Relaxed structures: ZrSnS4

In ZrSnS4, every Zr atom was replaced by Ti or Hf. Each began in the structure of ZrSnS4, and the atoms and the lattice relaxed within its symmetry.

ZrSnS4 (I-4), relaxed in PBEsol (VASP):
{"group": "I-4", "cell": {"a": 5.644, "c": 10.497}, "sites": [["S", "8g", 0.2436, 0.2555, 0.6278], ["Sn", "2a", 0, 0, 0], ["Zr", "2c", 0, 0.5, 0.25]]}

ZrSnS4 (I-4), relaxed in PBE (Quantum ESPRESSO) (doubtful: it relaxed to a cell whose proportions differ from the given one's by over 8%):
{"group": "I-4", "cell": {"a": 6.103, "c": 10.31}, "sites": [["S", "8g", 0.2263, 0.2457, 0.1278], ["Sn", "2a", 0, 0, 0], ["Zr", "2c", 0, 0.5, 0.25]]}

ZrSnS4 (I-4), relaxed in AM05 (SIESTA):
{"group": "I-4", "cell": {"a": 5.905, "c": 10.292}, "sites": [["S", "8g", 0.2417, 0.2463, 0.129], ["Sn", "2a", 0, 0, 0], ["Zr", "2c", 0, 0.5, 0.25]]}

TiSnS4 (I-4), relaxed in PBEsol (VASP):
{"group": "I-4", "cell": {"a": 5.466, "c": 10.143}, "sites": [["S", "8g", 0.238, 0.7579, 0.3682], ["Sn", "2a", 0, 0, 0], ["Ti", "2c", 0, 0.5, 0.25]]}

TiSnS4 (I-4), relaxed in PBE (Quantum ESPRESSO):
{"group": "I-4", "cell": {"a": 5.847, "c": 10.098}, "sites": [["S", "8g", 0.2312, 0.2607, 0.1319], ["Sn", "2a", 0, 0, 0], ["Ti", "2c", 0, 0.5, 0.25]]}

TiSnS4 (I-4), relaxed in AM05 (SIESTA):
{"group": "I-4", "cell": {"a": 5.666, "c": 10.091}, "sites": [["S", "8g", 0.2372, 0.7459, 0.3673], ["Sn", "2a", 0, 0, 0], ["Ti", "2c", 0, 0.5, 0.25]]}

HfSnS4 (I-4), relaxed in PBE (Quantum ESPRESSO) (doubtful: it relaxed to a cell whose proportions differ from the given one's by over 8%):
{"group": "I-4", "cell": {"a": 6.108, "c": 10.253}, "sites": [["Hf", "2c", 0, 0.5, 0.25], ["S", "8g", 0.2252, 0.2475, 0.1279], ["Sn", "2a", 0, 0, 0]]}

HfSnS4 (I-4), relaxed in AM05 (SIESTA):
{"group": "I-4", "cell": {"a": 5.878, "c": 10.245}, "sites": [["Hf", "2c", 0, 0.5, 0.25], ["S", "8g", 0.2411, 0.25, 0.1292], ["Sn", "2a", 0, 0, 0]]}

TiSnS4 (I-4), held on the lattice of ZrSnS4, relaxed in PBEsol (VASP):
{"group": "I-4", "cell": {"a": 5.649, "c": 10.489}, "sites": [["S", "8g", 0.2368, 0.26, 0.1321], ["Sn", "2a", 0, 0, 0], ["Ti", "2c", 0, 0.5, 0.25]]}

TiSnS4 (I-4), held on the lattice of ZrSnS4, relaxed in PBE (Quantum ESPRESSO) (doubtful: it relaxed to a cell whose proportions differ from the given one's by over 8%):
{"group": "I-4", "cell": {"a": 6.103, "c": 10.312}, "sites": [["S", "8g", 0.2077, 0.2591, 0.1322], ["Sn", "2a", 0, 0, 0], ["Ti", "2c", 0, 0.5, 0.25]]}

TiSnS4 (I-4), held on the lattice of ZrSnS4, relaxed in AM05 (SIESTA):
{"group": "I-4", "cell": {"a": 5.903, "c": 10.295}, "sites": [["S", "8g", 0.2234, 0.2608, 0.1332], ["Sn", "2a", 0, 0, 0], ["Ti", "2c", 0, 0.5, 0.25]]}
